Relaxed structures: MgHfRuRh

In MgHfRuRh, every Rh atom was replaced by Cu, Pt or Au. Each began in the structure of MgHfRuRh, and the atoms and the lattice relaxed within its symmetry.

MgHfRuRh (F-43m), relaxed in PBEsol (our DFT code):
{"group": "F-43m", "cell": {"a": 6.292}, "sites": [["Hf", "4b", 0, 0, 0.5], ["Mg", "4a", 0, 0, 0], ["Rh", "4d", 0.25, 0.25, 0.75], ["Ru", "4c", 0.25, 0.25, 0.25]]}

MgHfRuRh (F-43m), relaxed in BEEF-vdW (VASP):
{"group": "F-43m", "cell": {"a": 6.384}, "sites": [["Hf", "4b", 0, 0, 0.5], ["Mg", "4a", 0, 0, 0], ["Rh", "4d", 0.25, 0.25, 0.75], ["Ru", "4c", 0.25, 0.25, 0.25]]}

MgHfRuRh (F-43m), relaxed in LDA (Quantum ESPRESSO):
{"group": "F-43m", "cell": {"a": 6.229}, "sites": [["Hf", "4b", 0, 0, 0.5], ["Mg", "4a", 0, 0, 0], ["Rh", "4d", 0.25, 0.25, 0.75], ["Ru", "4c", 0.25, 0.25, 0.25]]}

MgHfRuRh (F-43m), relaxed in rSCAN (GPAW):
{"group": "F-43m", "cell": {"a": 6.329}, "sites": [["Hf", "4b", 0, 0, 0.5], ["Mg", "4a", 0, 0, 0], ["Rh", "4d", 0.25, 0.25, 0.75], ["Ru", "4c", 0.25, 0.25, 0.25]]}

MgHfRuRh (F-43m), relaxed in HSE06 (our DFT code):
{"group": "F-43m", "cell": {"a": 6.319}, "sites": [["Hf", "4b", 0, 0, 0.5], ["Mg", "4a", 0, 0, 0], ["Rh", "4d", 0.25, 0.25, 0.75], ["Ru", "4c", 0.25, 0.25, 0.25]]}

MgHfRuRh (F-43m), relaxed in AM05 (SIESTA):
{"group": "F-43m", "cell": {"a": 6.299}, "sites": [["Hf", "4b", 0, 0, 0.5], ["Mg", "4a", 0, 0, 0], ["Rh", "4d", 0.25, 0.25, 0.75], ["Ru", "4c", 0.25, 0.25, 0.25]]}

MgHfRuCu (F-43m), relaxed in PBEsol (our DFT code):
{"group": "F-43m", "cell": {"a": 6.297}, "sites": [["Cu", "4d", 0.25, 0.25, 0.75], ["Hf", "4b", 0, 0, 0.5], ["Mg", "4a", 0, 0, 0], ["Ru", "4c", 0.25, 0.25, 0.25]]}

MgHfRuCu (F-43m), relaxed in BEEF-vdW (VASP):
{"group": "F-43m", "cell": {"a": 6.395}, "sites": [["Cu", "4d", 0.25, 0.25, 0.75], ["Hf", "4b", 0, 0, 0.5], ["Mg", "4a", 0, 0, 0], ["Ru", "4c", 0.25, 0.25, 0.25]]}

MgHfRuCu (F-43m), relaxed in LDA (Quantum ESPRESSO):
{"group": "F-43m", "cell": {"a": 6.225}, "sites": [["Cu", "4d", 0.25, 0.25, 0.75], ["Hf", "4b", 0, 0, 0.5], ["Mg", "4a", 0, 0, 0], ["Ru", "4c", 0.25, 0.25, 0.25]]}

MgHfRuCu (F-43m), relaxed in rSCAN (GPAW):
{"group": "F-43m", "cell": {"a": 6.331}, "sites": [["Cu", "4d", 0.25, 0.25, 0.75], ["Hf", "4b", 0, 0, 0.5], ["Mg", "4a", 0, 0, 0], ["Ru", "4c", 0.25, 0.25, 0.25]]}

MgHfRuCu (F-43m), relaxed in HSE06 (our DFT code):
{"group": "F-43m", "cell": {"a": 6.345}, "sites": [["Cu", "4d", 0.25, 0.25, 0.75], ["Hf", "4b", 0, 0, 0.5], ["Mg", "4a", 0, 0, 0], ["Ru", "4c", 0.25, 0.25, 0.25]]}

MgHfRuPt (F-43m), relaxed in PBEsol (our DFT code):
{"group": "F-43m", "cell": {"a": 6.342}, "sites": [["Hf", "4b", 0, 0, 0.5], ["Mg", "4a", 0, 0, 0], ["Pt", "4d", 0.25, 0.25, 0.75], ["Ru", "4c", 0.25, 0.25, 0.25]]}

MgHfRuPt (F-43m), relaxed in BEEF-vdW (VASP):
{"group": "F-43m", "cell": {"a": 6.431}, "sites": [["Hf", "4b", 0, 0, 0.5], ["Mg", "4a", 0, 0, 0], ["Pt", "4d", 0.25, 0.25, 0.75], ["Ru", "4c", 0.25, 0.25, 0.25]]}

MgHfRuPt (F-43m), relaxed in LDA (Quantum ESPRESSO):
{"group": "F-43m", "cell": {"a": 6.28}, "sites": [["Hf", "4b", 0, 0, 0.5], ["Mg", "4a", 0, 0, 0], ["Pt", "4d", 0.25, 0.25, 0.75], ["Ru", "4c", 0.25, 0.25, 0.25]]}

MgHfRuPt (F-43m), relaxed in rSCAN (GPAW):
{"group": "F-43m", "cell": {"a": 6.375}, "sites": [["Hf", "4b", 0, 0, 0.5], ["Mg", "4a", 0, 0, 0], ["Pt", "4d", 0.25, 0.25, 0.75], ["Ru", "4c", 0.25, 0.25, 0.25]]}

MgHfRuPt (F-43m), relaxed in HSE06 (our DFT code):
{"group": "F-43m", "cell": {"a": 6.363}, "sites": [["Hf", "4b", 0, 0, 0.5], ["Mg", "4a", 0, 0, 0], ["Pt", "4d", 0.25, 0.25, 0.75], ["Ru", "4c", 0.25, 0.25, 0.25]]}

MgHfRuPt (F-43m), relaxed in AM05 (SIESTA):
{"group": "F-43m", "cell": {"a": 6.344}, "sites": [["Hf", "4b", 0, 0, 0.5], ["Mg", "4a", 0, 0, 0], ["Pt", "4d", 0.25, 0.25, 0.75], ["Ru", "4c", 0.25, 0.25, 0.25]]}

MgHfRuAu (F-43m), relaxed in PBEsol (our DFT code):
{"group": "F-43m", "cell": {"a": 6.448}, "sites": [["Au", "4d", 0.25, 0.25, 0.75], ["Hf", "4b", 0, 0, 0.5], ["Mg", "4a", 0, 0, 0], ["Ru", "4c", 0.25, 0.25, 0.25]]}

MgHfRuAu (F-43m), relaxed in BEEF-vdW (VASP):
{"group": "F-43m", "cell": {"a": 6.548}, "sites": [["Au", "4d", 0.25, 0.25, 0.75], ["Hf", "4b", 0, 0, 0.5], ["Mg", "4a", 0, 0, 0], ["Ru", "4c", 0.25, 0.25, 0.25]]}

MgHfRuAu (F-43m), relaxed in LDA (Quantum ESPRESSO):
{"group": "F-43m", "cell": {"a": 6.382}, "sites": [["Au", "4d", 0.25, 0.25, 0.75], ["Hf", "4b", 0, 0, 0.5], ["Mg", "4a", 0, 0, 0], ["Ru", "4c", 0.25, 0.25, 0.25]]}

MgHfRuAu (F-43m), relaxed in rSCAN (GPAW):
{"group": "F-43m", "cell": {"a": 6.488}, "sites": [["Au", "4d", 0.25, 0.25, 0.75], ["Hf", "4b", 0, 0, 0.5], ["Mg", "4a", 0, 0, 0], ["Ru", "4c", 0.25, 0.25, 0.25]]}

MgHfRuAu (F-43m), relaxed in HSE06 (our DFT code):
{"group": "F-43m", "cell": {"a": 6.479}, "sites": [["Au", "4d", 0.25, 0.25, 0.75], ["Hf", "4b", 0, 0, 0.5], ["Mg", "4a", 0, 0, 0], ["Ru", "4c", 0.25, 0.25, 0.25]]}

MgHfRuAu (F-43m), held on the lattice of MgHfRuRh, relaxed in r2SCAN (our DFT code):
{"group": "F-43m", "cell": {"a": 6.324}, "sites": [["Au", "4d", 0.25, 0.25, 0.75], ["Hf", "4b", 0, 0, 0.5], ["Mg", "4a", 0, 0, 0], ["Ru", "4c", 0.25, 0.25, 0.25]]}

MgHfRuAu (F-43m), held on the lattice of MgHfRuRh, relaxed in PBEsol (our DFT code):
{"group": "F-43m", "cell": {"a": 6.292}, "sites": [["Au", "4d", 0.25, 0.25, 0.75], ["Hf", "4b", 0, 0, 0.5], ["Mg", "4a", 0, 0, 0], ["Ru", "4c", 0.25, 0.25, 0.25]]}

MgHfRuAu (F-43m), held on the lattice of MgHfRuRh, relaxed in BEEF-vdW (VASP):
{"group": "F-43m", "cell": {"a": 6.384}, "sites": [["Au", "4d", 0.25, 0.25, 0.75], ["Hf", "4b", 0, 0, 0.5], ["Mg", "4a", 0, 0, 0], ["Ru", "4c", 0.25, 0.25, 0.25]]}

MgHfRuAu (F-43m), held on the lattice of MgHfRuRh, relaxed in LDA (Quantum ESPRESSO):
{"group": "F-43m", "cell": {"a": 6.229}, "sites": [["Au", "4d", 0.25, 0.25, 0.75], ["Hf", "4b", 0, 0, 0.5], ["Mg", "4a", 0, 0, 0], ["Ru", "4c", 0.25, 0.25, 0.25]]}

MgHfRuAu (F-43m), held on the lattice of MgHfRuRh, relaxed in rSCAN (GPAW):
{"group": "F-43m", "cell": {"a": 6.329}, "sites": [["Au", "4d", 0.25, 0.25, 0.75], ["Hf", "4b", 0, 0, 0.5], ["Mg", "4a", 0, 0, 0], ["Ru", "4c", 0.25, 0.25, 0.25]]}

MgHfRuAu (F-43m), held on the lattice of MgHfRuRh, relaxed in HSE06 (our DFT code):
{"group": "F-43m", "cell": {"a": 6.319}, "sites": [["Au", "4d", 0.25, 0.25, 0.75], ["Hf", "4b", 0, 0, 0.5], ["Mg", "4a", 0, 0, 0], ["Ru", "4c", 0.25, 0.25, 0.25]]}
